Relaxed structures: MgAgZn2

Films of MgAgZn2 with (100) faces were cut to different thicknesses. Each has the bulk's composition, and bare surfaces. The in-plane lattice was held at the bulk's, and all atoms relaxed.

MgAgZn2 (I-4m2), relaxed in r2SCAN+D3(BJ):
{"group": "I-4m2", "cell": {"a": 4.135, "c": 7.314}, "sites": [["Ag", "2c", 0, 0.5, 0.25], ["Mg", "2a", 0, 0, 0], ["Zn", "2b", 0, 0, 0.5], ["Zn", "2d", 0, 0.5, 0.75]]}

The (100) surface of MgAgZn2 (I-4m2), 4.1 Å film, relaxed in r2SCAN:
8
Lattice="7.3829 0 0 0 4.1696 0 0 0 15.0435" pbc="T T F"
Mg 3.775 2.085 6.175
Ag 1.599 0 6.506
Zn 5.761 0 6.656
Zn 7.323 2.085 6.767
Zn 3.631 0 8.277
Zn 2.07 2.085 8.388
Ag 5.29 2.085 8.537
Mg 0.083 0 8.869

The (100) surface of MgAgZn2 (I-4m2), 4.1 Å film, relaxed in PBEsol:
8
Lattice="7.5727 0 0 0 4.0871 0 0 0 15.0435" pbc="T T F"
Mg 3.818 2.044 6.164
Ag 1.658 0 6.586
Zn 5.915 0 6.661
Zn 7.541 2.044 6.778
Zn 3.755 0 8.266
Zn 2.128 2.044 8.383
Ag 5.445 2.044 8.458
Mg 0.031 0 8.88

The (100) surface of MgAgZn2 (I-4m2), 4.1 Å film, relaxed in r2SCAN+D3(BJ):
8
Lattice="7.3183 0 0 0 4.134 0 0 0 15.0435" pbc="T T F"
Mg 3.747 2.067 6.171
Ag 1.591 0 6.488
Zn 5.706 0 6.661
Zn 7.252 2.067 6.749
Zn 3.593 0 8.294
Zn 2.047 2.067 8.382
Ag 5.25 2.067 8.555
Mg 0.087 0 8.873

The (100) surface of MgAgZn2 (I-4m2), 6.1 Å film, relaxed in r2SCAN (doubtful: the cell's symmetry or starting geometry may have kept it from a lower structure):
12
Lattice="7.3829 0 0 0 4.1696 0 0 0 17.0871" pbc="T T F"
Mg 3.735 2.085 6.236
Ag 1.75 0 6.524
Zn 5.671 0 6.47
Zn 7.321 2.085 6.582
Zn 3.669 0 8.544
Mg 7.373 0 8.544
Zn 2.007 2.085 8.544
Ag 5.37 2.085 8.544
Zn 7.321 2.085 10.505
Ag 1.75 0 10.563
Zn 5.671 0 10.617
Mg 3.735 2.085 10.851

The (100) surface of MgAgZn2 (I-4m2), 6.1 Å film, relaxed in PBEsol (doubtful: the cell's symmetry or starting geometry may have kept it from a lower structure):
12
Lattice="7.5727 0 0 0 4.0871 0 0 0 17.0871" pbc="T T F"
Mg 3.831 2.044 6.261
Zn 5.827 0 6.426
Ag 1.791 0 6.628
Zn 7.509 2.044 6.572
Zn 3.8 0 8.544
Mg 7.487 0 8.544
Zn 2.074 2.044 8.544
Ag 5.519 2.044 8.544
Ag 1.791 0 10.459
Zn 7.509 2.044 10.515
Zn 5.827 0 10.661
Mg 3.831 2.044 10.826

The (100) surface of MgAgZn2 (I-4m2), 6.1 Å film, relaxed in r2SCAN+D3(BJ) (doubtful: the cell's symmetry or starting geometry may have kept it from a lower structure):
12
Lattice="7.3183 0 0 0 4.134 0 0 0 17.0871" pbc="T T F"
Mg 3.704 2.067 6.215
Ag 1.731 0 6.505
Zn 5.624 0 6.46
Zn 7.252 2.067 6.565
Zn 3.633 0 8.544
Mg 7.312 0 8.544
Zn 2.002 2.067 8.544
Ag 5.319 2.067 8.544
Zn 7.252 2.067 10.522
Ag 1.731 0 10.582
Zn 5.624 0 10.627
Mg 3.704 2.067 10.872

The (100) surface of MgAgZn2 (I-4m2), 8.2 Å film, relaxed in r2SCAN:
16
Lattice="7.3829 0 0 0 4.1696 0 0 0 19.1306" pbc="T T F"
Zn 5.88 0 5.984
Mg 4.064 2.085 6.391
Zn 7.148 2.085 6.548
Ag 1.708 0 6.631
Zn 1.852 2.085 8.291
Zn 3.794 0 8.404
Mg 7.06 0 8.482
Ag 5.407 2.085 8.941
Ag 1.716 0 10.19
Mg 3.369 2.085 10.649
Zn 0.103 2.085 10.726
Zn 5.543 0 10.839
Ag 5.4 2.085 12.5
Zn 3.456 0 12.582
Mg 0.373 0 12.739
Zn 2.189 2.085 13.147

The (100) surface of MgAgZn2 (I-4m2), 8.2 Å film, relaxed in PBEsol:
16
Lattice="7.5727 0 0 0 4.0871 0 0 0 19.1306" pbc="T T F"
Zn 5.878 0 6.418
Mg 3.921 2.044 6.363
Ag 1.765 0 6.644
Zn 7.46 2.044 6.586
Zn 1.92 2.044 8.418
Zn 3.832 0 8.45
Mg 7.467 0 8.622
Ag 5.621 2.044 8.689
Ag 1.835 0 10.441
Mg 3.681 2.044 10.509
Zn 5.706 0 10.713
Zn 0.046 2.044 10.68
Zn 3.674 0 12.545
Ag 5.551 2.044 12.487
Zn 2.091 2.044 12.713
Mg 0.134 0 12.767

The (100) surface of MgAgZn2 (I-4m2), 8.2 Å film, relaxed in r2SCAN+D3(BJ):
16
Lattice="7.3183 0 0 0 4.134 0 0 0 19.1306" pbc="T T F"
Zn 5.81 0 6.006
Mg 3.988 2.067 6.368
Zn 7.107 2.067 6.543
Ag 1.702 0 6.607
Zn 1.851 2.067 8.319
Zn 3.74 0 8.415
Mg 7.032 0 8.484
Ag 5.36 2.067 8.897
Ag 1.701 0 10.233
Mg 3.373 2.067 10.646
Zn 0.081 2.067 10.716
Zn 5.51 0 10.812
Ag 5.361 2.067 12.523
Zn 3.448 0 12.587
Mg 0.329 0 12.763
Zn 2.151 2.067 13.124
